Relaxed structures: GeSi5N8

One point defect at a time was put into GeSi5N8: N vacancy (next to 4 Si); Ge-on-Si antisite (6-fold site); Si vacancy (4-fold site). The perfect cell has 28 atoms. Its lattice was held, and the atoms relaxed.

A neutral Ge-on-Si antisite (6-fold site) in GeSi5N8 (R-3m), 28-atom cell, relaxed in PBE (Quantum ESPRESSO):
{"group": "C2/m", "cell": {"a": 9.635, "b": 5.563, "c": 9.677, "beta": 109.38}, "sites": [["Ge", "2c", 0, 0, 0.5], ["Ge", "4i", 0.2476, 0.5, 0.2488], ["N", "4i", 0.1285, 0.5, 0.8853], ["N", "4i", 0.1324, 0, 0.3819], ["N", "4i", 0.1331, 0.5, 0.3836], ["N", "4i", 0.1348, 0, 0.8836], ["N", "8j", 0.1248, 0.2606, 0.115], ["N", "8j", 0.1315, 0.2452, 0.6205], ["Si", "2b", 0, 0.5, 0], ["Si", "4e", 0.25, 0.25, 0], ["Si", "4f", 0.25, 0.25, 0.5], ["Si", "4i", 0.062, 0, 0.1841], ["Si", "4i", 0.0637, 0.5, 0.6875]]}
